Relaxed structures from a DFT study of interstitial Mo in SrTiO3 (Pm-3m)

They can include metastable forms and reference structures, such as a clean host or a free molecule. Learned potentials proposed many of the starting structures, and made any amorphous part.

A periodic cell (MoO36Sr12Ti12, charge +5, atomic moments summing to 0.9 μB), relaxed in r2SCAN:
61
Lattice="3.9067 7.8133 3.9067 3.9067 3.9067 -7.8133 -3.9067 7.8133 -3.9067" pbc="T T T"
O 1.925 7.834 -9.48
Mo 0.312 11.539 -9.389
O 1.375 10.395 -8.2
O 1.803 13.382 -7.866
O -1.822 9.71 -7.8
Sr 3.824 11.77 -7.762
Sr -0.026 7.879 -7.731
Sr -0.117 11.835 -6.84
O 3.914 17.673 -6.295
O 3.825 9.803 -6.051
O 2.01 7.812 -6.008
O 2.03 15.65 -6.017
O 3.941 5.622 -5.87
Ti 1.892 5.946 -5.86
Ti 5.721 9.81 -5.875
O 3.893 13.691 -5.902
Ti -2.013 9.752 -5.808
Ti 1.996 13.709 -5.769
Ti 5.808 13.672 -5.832
O 2.268 3.872 -5.654
O -1.928 7.791 -5.715
O 5.774 7.825 -5.681
O 0.034 9.72 -5.71
Ti 1.948 9.778 -5.614
O 1.948 11.727 -5.602
Sr 0.156 3.859 -3.905
Sr 0.024 7.829 -3.92
O -1.974 9.949 -3.873
O 5.67 9.931 -3.917
Sr 3.881 11.77 -3.88
O 5.869 13.519 -3.892
O 2.025 13.851 -3.896
O 1.952 5.978 -3.832
Sr 3.904 7.739 -3.844
O 2.07 9.568 -3.849
Sr -0.037 11.804 -3.737
O -2.002 7.82 -2.471
O 1.947 11.708 -2.152
Ti -1.796 5.668 -2.101
Ti 5.758 9.679 -1.993
Ti -1.851 9.92 -1.963
O 3.976 13.601 -1.959
Ti 1.938 13.655 -1.953
O 1.77 3.939 -1.89
Ti 1.913 5.998 -1.851
O -0.005 9.8 -1.922
O 0.02 13.643 -1.906
O -0.044 5.951 -1.754
O 3.91 6.028 -1.788
Ti 1.963 9.827 -1.829
O 3.932 9.803 -1.843
O 1.906 7.871 -1.745
Sr 0.047 3.868 0.015
Sr 3.896 7.819 0.03
O 1.942 10.01 0.033
Sr -0.001 11.744 -0.027
O 2.141 13.381 -0.031
O 1.986 5.764 0.067
O 1.907 7.839 1.809
O 3.892 9.74 1.903
Sr 3.784 7.811 3.475

A periodic cell (MoO36Sr12Ti12, charge +6), relaxed in r2SCAN:
61
Lattice="3.9067 7.8133 3.9067 3.9067 3.9067 -7.8133 -3.9067 7.8133 -3.9067" pbc="T T T"
O 1.162 11.691 -9.889
Ti 1.827 9.524 -9.631
Ti 1.819 13.878 -9.622
O 2.073 9.917 -7.861
Sr 3.909 7.751 -7.771
O 2.065 13.656 -7.817
Sr 3.899 15.651 -7.8
Sr 0.015 7.732 -7.675
Sr -0.03 11.709 -7.721
O 1.998 7.846 -6.103
Ti 1.984 5.751 -5.961
Ti -1.92 9.822 -5.901
Ti 2.07 9.854 -5.919
O 5.687 11.716 -5.933
O 1.76 15.597 -5.88
O 2.132 3.849 -5.843
O 3.955 9.648 -5.848
O 0.032 9.869 -5.801
O 2.129 11.757 -5.838
O 0.048 13.487 -5.786
Ti 2.096 13.699 -5.823
O 3.938 13.893 -5.812
O 3.891 6.107 -5.748
O 3.886 17.215 -5.731
O -1.625 7.782 -5.33
Sr 0.926 7.819 -4.141
Sr 7.38 11.667 -4.127
Sr 0.112 3.928 -3.909
O 2.037 5.748 -3.865
Sr 4.058 7.91 -3.889
O 5.87 9.725 -3.892
O 2.088 9.858 -3.881
Sr 0.09 11.675 -3.931
Sr 3.932 11.712 -3.94
O 5.858 13.596 -3.93
O -2.247 9.56 -3.836
O 2.018 13.761 -3.833
O 1.993 17.456 -3.83
Mo -1.563 7.794 -3.387
O -0.387 6.53 -2.402
O -0.383 9.085 -2.377
O -0.004 13.856 -2.069
O -1.651 3.888 -1.962
Ti 2.178 5.854 -1.972
O 2.177 7.815 -1.985
Ti 5.922 9.7 -1.968
O -1.707 11.72 -2.01
Ti 1.946 13.574 -1.984
O 1.801 3.87 -1.884
Ti 2.154 9.766 -1.946
O 1.765 11.721 -1.893
O 3.929 13.545 -1.869
O 3.935 9.936 -1.848
O 1.8 5.86 -0.076
Sr 0.056 7.829 -0.076
O 1.783 9.771 -0.061
Sr 3.947 7.802 -0.045
O 1.635 13.821 0.075
Ti 1.951 5.889 1.814
O 3.895 9.556 1.86
Ti 1.991 9.72 1.852

A periodic cell (MoO36Sr12Ti12, charge +6), relaxed in HSE06:
61
Lattice="3.9067 7.8133 3.9067 3.9067 3.9067 -7.8133 -3.9067 7.8133 -3.9067" pbc="T T T"
Ti 1.962 9.698 -9.682
O -0.054 9.758 -9.673
Ti 2.16 13.82 -9.497
Sr 0.01 11.746 -7.965
O 2.086 9.843 -7.911
Sr 3.812 7.719 -7.819
Sr 3.897 11.656 -7.797
O 1.685 13.717 -7.788
Sr 3.89 15.77 -7.733
O 4.333 5.422 -6.537
O 0.071 9.849 -6.2
Ti -1.764 9.892 -6.085
Ti 5.699 9.693 -5.994
O 3.84 13.789 -6.045
Ti 1.737 5.793 -5.875
O 2.017 7.792 -5.895
O 3.859 9.742 -5.854
O 5.672 11.724 -5.923
Ti 5.576 13.647 -5.88
Ti 1.952 9.755 -5.814
O 1.999 11.766 -5.824
Ti 1.805 13.628 -5.801
O 1.872 15.611 -5.765
O -0.02 13.631 -5.683
O -0.015 5.858 -5.644
O -1.647 7.896 -5.64
Sr 6.9 11.491 -3.955
O 2.193 5.853 -3.939
O -2.308 6.434 -3.872
Sr 0.496 7.685 -3.882
Mo -2.314 8.361 -3.868
O -1.109 9.634 -3.873
O 5.727 9.553 -3.896
O 1.845 9.811 -3.913
Sr 3.689 11.649 -3.863
Sr 0.053 11.788 -3.871
O 5.651 13.659 -3.93
Sr 3.898 15.614 -3.912
Sr 3.862 7.871 -3.843
O 2.026 13.717 -3.816
O 0.032 5.82 -2.174
O -1.646 7.906 -2.096
O -1.903 3.936 -2.027
Ti 1.911 5.802 -1.97
Ti 5.786 9.622 -1.952
O 3.846 9.815 -2.01
O -0.063 13.745 -2.011
Ti 1.826 13.653 -1.972
O 1.908 3.868 -1.906
O 1.959 7.836 -1.891
O 5.782 11.726 -1.905
Ti 2.003 9.723 -1.793
O 1.929 11.846 -1.771
O 0.065 9.898 -1.555
O 0.459 1.549 -1.219
O 1.812 5.827 -0.027
Sr 3.811 7.761 0.034
O 5.61 9.723 0.026
Sr 3.911 11.703 -0.035
O 2.219 9.755 0.104
O 1.873 3.86 1.83

A periodic cell (MoO36Sr12Ti12, charge +5, net moment 1 μB), relaxed in HSE06:
61
Lattice="3.9067 7.8133 3.9067 3.9067 3.9067 -7.8133 -3.9067 7.8133 -3.9067" pbc="T T T"
O 1.263 11.707 -9.856
Ti 1.813 9.586 -9.658
Ti 1.794 13.822 -9.656
O 2.04 9.871 -7.867
Sr 3.858 7.745 -7.778
Sr -0.032 11.714 -7.773
O 2.006 13.683 -7.834
Sr 3.871 15.666 -7.81
Sr 0 7.754 -7.677
O 1.941 7.867 -6.06
Ti 1.962 5.76 -5.968
O 3.922 9.66 -5.855
Ti 2.061 9.846 -5.924
Ti -1.918 9.852 -5.914
O 5.666 11.721 -5.933
O 2.111 11.751 -5.869
O 1.724 15.602 -5.873
O 2.08 3.874 -5.849
O 3.842 6.086 -5.779
O -0.008 9.897 -5.803
Ti 2.088 13.7 -5.838
O 3.886 13.879 -5.823
O 0.027 13.46 -5.749
O 3.839 17.262 -5.734
O -1.716 7.796 -5.473
Sr 7.359 11.669 -4.09
Sr 0.962 7.813 -4.021
Sr 3.922 11.709 -3.965
Sr 0.091 3.976 -3.887
Sr 4.072 7.9 -3.931
O -2.321 9.572 -3.914
O 5.839 9.728 -3.873
O 2.09 9.868 -3.87
Sr 0.067 11.63 -3.907
O 5.822 13.615 -3.918
O 2.047 5.744 -3.831
O 2.005 13.738 -3.84
O 1.954 17.492 -3.826
Mo -1.592 7.796 -3.545
O -0.453 6.476 -2.467
O -0.441 9.145 -2.424
O -0.064 13.82 -2.113
O -1.751 3.92 -1.988
Ti 2.199 5.835 -1.961
O 2.197 7.819 -1.953
Ti 5.919 9.7 -1.974
O -1.798 11.699 -2.024
Ti 1.933 13.563 -2.001
O 1.767 3.884 -1.876
Ti 2.173 9.776 -1.933
O 1.749 11.726 -1.896
O 3.892 13.554 -1.854
O 3.911 9.955 -1.82
O 1.749 5.869 -0.079
Sr 0.01 7.826 -0.144
O 1.729 9.774 -0.072
Sr 3.958 7.803 -0.027
O 1.546 13.83 0.01
Ti 1.939 5.89 1.776
O 3.817 9.601 1.814
Ti 1.984 9.727 1.822

A periodic cell (MoO36Sr12Ti12, charge +4, net moment 2 μB), relaxed in HSE06:
61
Lattice="3.9067 7.8133 3.9067 3.9067 3.9067 -7.8133 -3.9067 7.8133 -3.9067" pbc="T T T"
O 0.047 9.817 -9.792
Sr 0.955 7.923 -7.864
O 2.134 5.821 -7.769
O 2.092 9.909 -7.814
Sr 0.033 11.585 -7.81
O 2.092 13.667 -7.8
Sr 3.888 15.578 -7.652
Ti 1.882 13.565 -5.982
Ti 2.202 5.847 -5.855
O 5.697 7.771 -5.862
Ti 5.817 9.738 -5.883
O 2.178 7.797 -5.831
O 0.043 9.621 -5.85
Ti -2.015 9.837 -5.801
Ti 2.002 9.798 -5.779
O 3.928 9.873 -5.809
O 1.888 11.725 -5.803
O 3.94 5.666 -5.694
O 3.865 13.714 -5.629
O 1.93 15.55 -5.639
O 1.699 5.876 -3.996
Sr 0.027 7.842 -3.993
O -1.781 5.902 -3.949
Sr 3.927 7.852 -3.906
O -2.012 9.784 -3.93
O 2.006 9.783 -3.885
Sr -0.062 11.699 -3.945
Sr 7.785 11.706 -3.91
Sr 3.95 11.789 -3.913
O 1.43 13.66 -3.946
O 2.056 17.284 -3.854
O 5.788 9.681 -3.805
Mo 2.356 15.306 -3.686
O 3.511 14.165 -2.556
O 3.84 5.872 -2.228
O 2.011 3.865 -2.052
Ti 1.929 5.877 -2.119
O -0.015 2.064 -2.043
Ti -1.87 5.977 -1.998
O -1.818 7.834 -2.018
O 1.859 7.808 -1.998
Ti -1.837 9.804 -1.965
Ti 1.982 9.755 -1.984
Ti 5.85 9.813 -1.997
O 0.001 9.901 -2.036
O 1.542 15.636 -1.978
O 0.037 5.796 -1.918
O 2.108 11.724 -1.937
O 5.73 11.69 -1.882
O 3.88 9.675 -1.835
Ti 1.765 13.504 -1.813
O -0.071 13.458 -1.725
Sr 3.465 7.813 -0.069
Sr 0.169 3.978 -0.048
O 2 5.813 0.024
Sr 0.004 7.768 -0.022
O 1.806 9.711 0.017
Sr 3.877 11.679 0.042
O 2.01 11.727 1.833
Ti 1.97 9.752 1.914
O 2.013 7.793 1.993

A periodic cell (MoO36Sr12Ti12, charge +3, net moment 3 μB), relaxed in HSE06:
61
Lattice="3.9067 7.8133 3.9067 3.9067 3.9067 -7.8133 -3.9067 7.8133 -3.9067" pbc="T T T"
O 0.051 9.842 -9.794
Sr 0.856 7.894 -7.872
O 2.093 5.81 -7.784
O 2.067 9.875 -7.823
Sr 0.025 11.606 -7.793
Sr 3.888 11.686 -7.822
O 2.055 13.666 -7.816
Sr 3.9 15.59 -7.688
Ti 2.172 5.847 -5.861
Ti 5.824 9.737 -5.87
O 1.878 11.714 -5.867
Ti 1.917 13.587 -5.949
O 2.147 7.795 -5.847
O 5.703 7.793 -5.82
O 0.045 9.672 -5.822
Ti -2.01 9.826 -5.767
Ti 1.991 9.81 -5.797
O 3.923 9.879 -5.821
O 3.906 13.606 -5.763
O 3.92 5.674 -5.721
O -2.2 7.87 -5.67
O 2.035 15.566 -5.693
O 1.712 5.87 -3.997
Sr -0.003 7.81 -4.022
O 1.562 13.565 -3.984
O -1.797 5.823 -3.917
Sr 3.92 7.851 -3.909
O 2.007 9.791 -3.893
O -2.013 9.878 -3.887
Sr -0.057 11.716 -3.948
Sr 7.78 11.709 -3.912
Sr 3.923 11.803 -3.912
O 2.037 17.388 -3.854
O 5.813 9.707 -3.826
Mo 2.251 15.384 -3.65
O 3.511 14.129 -2.506
O 3.841 5.923 -2.184
Ti 1.918 5.851 -2.105
O 0.001 2.041 -2.02
O 2.014 3.9 -2.038
Ti -1.882 5.966 -1.996
O -1.818 7.838 -2.04
O 1.834 7.812 -2.002
Ti 1.964 9.744 -1.995
Ti 5.841 9.813 -2.002
O 0.005 9.916 -2.019
O 0.026 5.786 -1.92
O 3.901 9.632 -1.865
Ti -1.845 9.807 -1.949
O 2.126 11.694 -1.918
O 5.707 11.699 -1.896
O -0.046 13.506 -1.796
Ti 1.827 13.497 -1.816
Sr 3.408 7.772 -0.1
Sr 0.139 3.983 -0.032
O 1.978 5.805 0.015
O 1.857 9.704 -0.003
Sr 3.888 11.638 0.059
Ti 1.965 9.737 1.906
O 1.99 11.697 1.852
O 2.041 7.78 1.983

A periodic cell (MoO36Sr12Ti12, charge +2, net moment 4 μB), relaxed in HSE06:
61
Lattice="3.9067 7.8133 3.9067 3.9067 3.9067 -7.8133 -3.9067 7.8133 -3.9067" pbc="T T T"
Ti 1.935 9.68 -9.692
O 2.009 11.71 -9.679
Ti 1.954 13.732 -9.703
Sr -0.021 11.74 -7.866
Sr 3.87 7.749 -7.808
Sr -0.012 7.78 -7.769
O 1.848 9.742 -7.819
O -1.878 9.78 -7.814
O 1.97 13.703 -7.816
Sr 3.882 15.669 -7.8
O 3.895 9.796 -6.012
O 3.9 5.764 -5.879
Ti 1.941 5.853 -5.865
O 2.05 7.801 -5.882
Ti -1.971 9.841 -5.944
Ti 1.959 9.803 -5.901
O 1.924 11.71 -5.884
O 0.011 13.678 -5.888
Ti 1.937 13.667 -5.866
Ti 5.806 13.687 -5.907
O 3.865 17.639 -5.949
O -0.026 5.943 -5.849
O 5.794 7.806 -5.829
O 0.012 9.695 -5.777
O 3.865 13.66 -5.838
O 1.951 15.628 -5.842
O 5.782 15.627 -5.822
Sr 0.004 3.959 -3.921
O 1.983 5.848 -3.902
Mo -1.972 7.81 -3.907
Sr 3.978 7.812 -3.887
Sr 0.664 7.853 -3.905
O 2.101 9.772 -3.906
O 5.68 9.751 -3.911
O -2.008 9.854 -3.921
Sr -0.005 11.665 -3.931
Sr 3.803 11.708 -3.937
Sr 7.122 11.666 -3.921
O 1.905 13.635 -3.909
O 5.802 13.673 -3.919
O 2.003 3.896 -1.999
O 0.001 9.787 -2.031
O 1.985 11.717 -1.989
Ti 1.926 13.603 -2.027
O 1.865 15.626 -2.042
O 0.005 5.801 -1.903
Ti 1.972 5.832 -1.918
O 1.971 7.802 -1.88
Ti 5.823 9.716 -1.922
Ti 1.985 9.792 -1.901
O 5.734 11.722 -1.939
O -0.036 13.643 -1.882
O 3.886 9.728 -1.806
O 2.026 5.782 -0.008
Sr 0.002 7.823 -0.032
Sr 3.875 7.789 0.023
O 1.848 9.834 0.001
O 1.976 13.58 0.009
Ti 1.893 5.82 1.89
O 1.904 7.816 1.873
O 3.872 9.816 1.894

A periodic cell (MoO36Sr12Ti12, charge +1, net moment 3 μB), relaxed in HSE06:
61
Lattice="3.9067 7.8133 3.9067 3.9067 3.9067 -7.8133 -3.9067 7.8133 -3.9067" pbc="T T T"
Ti 1.932 9.734 -9.756
Ti 1.949 13.678 -9.751
O 2.011 11.707 -9.636
Sr 3.855 7.77 -7.825
O 1.827 9.724 -7.81
O -1.858 9.797 -7.823
Sr -0.025 11.735 -7.843
O 1.963 13.707 -7.807
Sr 3.856 15.651 -7.812
O 3.888 9.805 -6.033
O 3.868 17.659 -5.975
O 3.898 5.738 -5.901
Ti 1.938 5.854 -5.865
O 2.069 7.795 -5.88
Ti 5.792 9.707 -5.905
Ti -1.964 9.788 -5.879
Ti 1.96 9.798 -5.935
O 1.91 11.703 -5.885
Ti 1.938 13.668 -5.866
Ti 5.806 13.709 -5.91
O -0.023 5.97 -5.827
O 5.787 7.815 -5.816
O 0.009 9.676 -5.752
O 3.866 13.65 -5.845
O 1.965 15.634 -5.842
O 5.778 15.615 -5.811
Sr 0.019 3.939 -3.904
O 1.998 5.847 -3.909
Mo -1.965 7.809 -3.909
Sr 3.992 7.799 -3.885
Sr 0.669 7.856 -3.895
O 2.124 9.765 -3.902
O 5.657 9.756 -3.917
O -2.007 9.898 -3.918
Sr 0.019 11.685 -3.917
Sr 3.792 11.723 -3.937
Sr 7.107 11.665 -3.927
O 1.912 13.629 -3.92
O 5.785 13.676 -3.912
Sr 3.899 15.6 -3.885
O 1.864 15.629 -2.09
O 2.005 3.908 -2.01
O 3.917 5.873 -1.975
O 0.003 9.78 -2.044
O 1.995 11.707 -2.004
Ti 1.928 13.656 -1.979
O 0 5.81 -1.917
Ti 1.976 5.813 -1.912
O 1.973 7.801 -1.871
Ti 5.821 9.724 -1.887
Ti 1.99 9.814 -1.917
O 5.713 11.727 -1.94
O -0.035 13.649 -1.87
O 3.894 9.717 -1.786
O 2.028 5.776 -0.009
Sr 0.019 7.834 -0.028
Sr 3.856 7.78 0.02
O 1.846 9.84 0.001
O 1.976 13.533 0.003
O 1.902 7.815 1.862
O 3.877 9.805 1.909

A periodic cell (MoO36Sr12Ti12, net moment 2 μB), relaxed in HSE06:
61
Lattice="3.9067 7.8133 3.9067 3.9067 3.9067 -7.8133 -3.9067 7.8133 -3.9067" pbc="T T T"
Ti 1.954 13.693 -9.755
O 1.942 7.814 -9.716
O 1.983 11.745 -9.627
Sr 0.018 7.798 -7.811
Sr 3.87 7.792 -7.831
O -1.878 9.781 -7.811
O 1.88 9.754 -7.824
Sr -0.017 11.737 -7.823
O 1.95 13.724 -7.801
Sr 3.873 15.652 -7.815
Ti 1.974 9.8 -5.951
O 3.908 9.774 -6.006
O 3.9 5.795 -5.916
Ti 1.954 5.861 -5.864
O 2.039 7.809 -5.896
Ti 5.817 9.72 -5.896
O 1.982 11.717 -5.888
O 0.022 13.636 -5.851
Ti 1.954 13.674 -5.864
O 3.886 13.713 -5.877
O 3.872 17.597 -5.936
O 0.008 5.928 -5.811
O 5.836 7.83 -5.795
Ti -1.942 9.746 -5.825
O 0.036 9.751 -5.792
O 1.926 15.632 -5.84
Sr 0.038 3.93 -3.897
O 2.04 5.869 -3.909
Mo -1.959 7.814 -3.91
Sr 4 7.819 -3.884
Sr 0.652 7.856 -3.892
O 2.116 9.767 -3.909
O 5.7 9.769 -3.912
O -1.972 9.943 -3.887
Sr 0.035 11.696 -3.913
Sr 3.814 11.717 -3.937
Sr 7.168 11.68 -3.929
O 1.958 13.625 -3.926
O 5.776 13.665 -3.911
O 1.925 15.603 -2.101
O 1.967 3.908 -2.012
Ti -1.963 5.883 -1.996
O 0.027 9.766 -2.011
O 1.979 11.705 -2.026
Ti 1.953 13.656 -1.973
Ti 1.982 5.803 -1.915
O 0.024 5.861 -1.946
O 2.022 7.807 -1.883
Ti 5.841 9.735 -1.87
Ti 1.998 9.815 -1.926
O 5.777 11.726 -1.926
O -0.026 13.675 -1.904
O 3.907 9.762 -1.815
O 2.01 5.786 -0.008
Sr 0.03 7.836 -0.024
Sr 3.878 7.793 0.016
O 1.899 9.843 0
O 1.973 13.499 -0.028
O 1.887 7.822 1.876
Ti 1.926 9.826 1.907
O 3.884 9.768 1.938

A periodic cell (MoO36Sr12Ti12, charge +4), relaxed in HSE06:
61
Lattice="3.9067 7.8133 3.9067 3.9067 3.9067 -7.8133 -3.9067 7.8133 -3.9067" pbc="T T T"
O 0.033 9.851 -9.812
O 2.13 5.795 -7.755
Sr 0.936 7.859 -7.833
O 2.068 9.893 -7.817
Sr 0.035 11.574 -7.798
O 2.088 13.673 -7.801
Sr 3.902 15.578 -7.667
Ti 1.898 13.544 -5.984
O 5.7 7.772 -5.852
Ti 5.822 9.717 -5.875
Ti 2.214 5.834 -5.846
O 2.18 7.788 -5.807
O 0.043 9.647 -5.825
Ti 1.994 9.779 -5.774
Ti -2.018 9.868 -5.762
O 3.922 9.874 -5.82
O 1.883 11.726 -5.813
O 3.944 5.655 -5.685
O 3.892 13.648 -5.707
O 2.001 15.571 -5.634
O 1.7 5.856 -3.991
Sr 0.02 7.828 -3.999
O 1.49 13.679 -3.963
O -1.787 5.897 -3.944
Sr 3.934 7.847 -3.901
O -2.015 9.791 -3.918
O 2.016 9.789 -3.886
Sr -0.047 11.718 -3.931
Sr 7.793 11.708 -3.925
Sr 3.947 11.804 -3.925
O 2.059 17.338 -3.859
O 5.793 9.694 -3.822
Mo 2.244 15.409 -3.719
O 3.441 14.203 -2.561
O 3.851 5.894 -2.216
Ti 1.923 5.874 -2.117
O -0.009 2.087 -2.024
O 2.023 3.877 -2.038
Ti -1.881 5.954 -1.975
O -1.803 7.834 -2.011
O 1.842 7.803 -2.01
Ti 1.998 9.744 -1.988
Ti -1.824 9.786 -1.951
Ti 5.858 9.844 -2.019
O 0.007 9.909 -2.032
O 1.559 15.661 -1.976
O 0.032 5.783 -1.917
O 2.129 11.716 -1.938
O 5.711 11.696 -1.89
O 3.893 9.646 -1.85
O -0.055 13.472 -1.768
Ti 1.809 13.492 -1.805
Sr 3.401 7.767 -0.058
Sr 0.144 3.985 -0.031
O 1.979 5.793 0.02
Sr -0.001 7.759 -0.013
O 1.833 9.714 0.007
Sr 3.878 11.663 0.055
O 1.984 11.73 1.829
Ti 1.957 9.738 1.903
O 2.018 7.79 1.991

A periodic cell (MoO36Sr12Ti12, charge +3, net moment 1 μB), relaxed in HSE06:
61
Lattice="3.9067 7.8133 3.9067 3.9067 3.9067 -7.8133 -3.9067 7.8133 -3.9067" pbc="T T T"
O 0.047 9.787 -9.772
Sr 0.889 7.955 -7.924
O 2.128 5.829 -7.788
O 2.088 9.895 -7.797
Sr 0.031 11.605 -7.826
O 2.084 13.707 -7.805
Sr 3.919 15.6 -7.723
Ti 1.892 13.592 -5.985
Ti 2.148 5.868 -5.876
O 2.153 7.808 -5.861
Ti 5.817 9.735 -5.896
O 1.904 11.729 -5.85
O 5.704 7.794 -5.847
O 0.055 9.661 -5.821
Ti -2.038 9.838 -5.818
Ti 1.99 9.812 -5.822
O 3.932 9.875 -5.803
O 3.906 5.7 -5.701
O 3.893 13.689 -5.669
O 1.932 15.514 -5.563
O 1.684 5.887 -4.005
Sr 0.015 7.855 -4.001
Sr -0.073 11.689 -3.976
O 1.517 13.542 -3.961
O -1.792 5.863 -3.91
Sr 3.909 7.859 -3.925
O 2.023 9.792 -3.888
O -2.032 9.856 -3.904
Sr 7.76 11.705 -3.893
Sr 3.932 11.772 -3.917
O 5.802 9.649 -3.779
O 2.068 17.251 -3.805
Mo 2.357 15.223 -3.554
O 3.624 14.105 -2.492
O 3.84 5.873 -2.22
O 1.996 3.879 -2.06
Ti 1.924 5.895 -2.123
Ti -1.866 5.966 -2.063
O -1.854 7.847 -2.009
O 1.865 7.794 -2.005
Ti -1.862 9.807 -1.988
Ti 1.974 9.813 -2.003
Ti 5.848 9.778 -1.972
O -0.01 9.884 -2.048
O 0.027 5.812 -1.907
O 2.091 11.691 -1.902
O 5.742 11.674 -1.873
Ti 1.769 13.585 -1.886
O 3.895 9.662 -1.823
O -0.085 13.522 -1.76
O 1.683 15.658 -1.779
Sr 0.146 3.986 -0.052
Sr 3.473 7.822 -0.105
O 1.996 5.82 0.015
Sr -0.009 7.776 -0.042
O 1.808 9.689 0.014
Sr 3.87 11.687 0.027
O 3.904 9.837 1.845
O 2.033 11.707 1.843
Ti 1.942 9.732 1.902
O 2.014 7.792 2.001

A periodic cell (MoO36Sr12Ti12, charge +6), relaxed in DD-RSH-CAM:
61
Lattice="3.9067 7.8133 3.9067 3.9067 3.9067 -7.8133 -3.9067 7.8133 -3.9067" pbc="T T T"
Ti 1.967 9.698 -9.685
O -0.059 9.762 -9.686
Ti 2.168 13.814 -9.492
Sr 0.004 11.749 -7.969
O 2.07 9.841 -7.916
Sr 3.809 7.717 -7.814
Sr 3.894 11.639 -7.802
O 1.697 13.709 -7.786
Sr 3.884 15.776 -7.733
O 4.366 5.427 -6.551
O 0.077 9.851 -6.192
Ti -1.75 9.888 -6.088
Ti 5.704 9.689 -5.988
O 3.83 13.787 -6.031
Ti 1.717 5.8 -5.877
O 2.004 7.788 -5.894
O 3.861 9.731 -5.869
O 5.668 11.728 -5.916
Ti 5.56 13.647 -5.882
Ti 1.954 9.76 -5.821
O 1.994 11.764 -5.817
Ti 1.808 13.632 -5.804
O 1.864 15.614 -5.775
O -0.026 5.86 -5.657
O -0.022 13.631 -5.699
O -1.657 7.902 -5.644
Sr 6.9 11.501 -3.956
O 2.168 5.851 -3.942
O -2.287 6.448 -3.876
Sr 0.507 7.682 -3.869
Mo -2.302 8.363 -3.869
O -1.097 9.612 -3.87
O 5.718 9.577 -3.892
O 1.861 9.8 -3.921
Sr 3.682 11.641 -3.859
Sr 0.055 11.783 -3.873
O 5.657 13.66 -3.936
Sr 3.893 15.621 -3.915
Sr 3.865 7.869 -3.837
O 2.003 13.717 -3.82
O 0.032 5.812 -2.155
O -1.651 7.907 -2.096
Ti 1.919 5.788 -1.958
O 3.842 9.811 -1.99
O -0.061 13.749 -2
Ti 1.826 13.657 -1.976
O 1.92 3.867 -1.916
O 1.961 7.837 -1.89
Ti 5.78 9.626 -1.95
O 5.775 11.736 -1.919
Ti 1.996 9.721 -1.785
O 1.923 11.852 -1.776
O 0.069 9.895 -1.559
O 0.493 1.561 -1.2
O 1.828 5.822 -0.022
Sr 3.807 7.758 0.027
O 5.632 9.729 0.022
Sr 3.906 11.7 -0.037
O 2.201 9.754 0.105
O 1.89 3.862 1.851
O 1.986 11.751 1.88

A periodic cell (MoO36Sr12Ti12, charge +5, net moment 1 μB), relaxed in DD-RSH-CAM:
61
Lattice="3.9067 7.8133 3.9067 3.9067 3.9067 -7.8133 -3.9067 7.8133 -3.9067" pbc="T T T"
O 1.254 11.706 -9.877
Ti 1.796 9.589 -9.66
Ti 1.774 13.82 -9.66
O 2.027 9.866 -7.866
Sr 3.853 7.734 -7.778
Sr -0.032 11.714 -7.779
O 1.999 13.685 -7.838
Sr 3.876 15.672 -7.812
Sr 0.004 7.748 -7.681
O -1.945 9.681 -7.728
Ti 1.956 5.755 -5.965
O 1.941 7.879 -6.043
O 3.921 9.678 -5.869
Ti 2.058 9.843 -5.932
Ti -1.919 9.854 -5.911
O 2.096 11.747 -5.866
O 5.695 11.719 -5.937
O 1.751 15.601 -5.873
O 2.075 3.881 -5.849
O 3.829 6.083 -5.779
O -0.015 9.89 -5.797
Ti 2.083 13.693 -5.847
O 3.886 13.849 -5.838
O 0.04 13.471 -5.748
O 3.833 17.277 -5.737
O -1.738 7.797 -5.472
Sr 7.352 11.667 -4.093
Sr 0.96 7.811 -4.003
Sr 3.921 11.708 -3.983
Sr 0.101 3.978 -3.884
Sr 4.082 7.909 -3.935
O -2.325 9.567 -3.915
O 5.841 9.731 -3.867
O 2.093 9.857 -3.861
Sr 0.078 11.628 -3.909
O 5.821 13.615 -3.912
O 2.043 5.75 -3.812
O 2.013 13.737 -3.842
Mo -1.598 7.797 -3.551
O -0.484 6.489 -2.46
O -0.476 9.13 -2.425
O -0.061 13.795 -2.113
O -1.773 3.922 -1.988
Ti 2.217 5.834 -1.95
O 2.199 7.82 -1.95
Ti 5.916 9.698 -1.97
O -1.82 11.698 -2.022
Ti 1.935 13.564 -2.008
O 1.79 3.886 -1.874
Ti 2.195 9.781 -1.928
O 1.776 11.725 -1.899
O 3.895 13.567 -1.85
O 3.927 9.941 -1.817
O 1.764 5.87 -0.076
Sr 0.016 7.829 -0.143
O 1.748 9.774 -0.074
Sr 3.97 7.805 -0.019
O 1.553 13.833 0.005
Ti 1.938 5.888 1.771
O 3.812 9.625 1.818
Ti 1.979 9.734 1.819
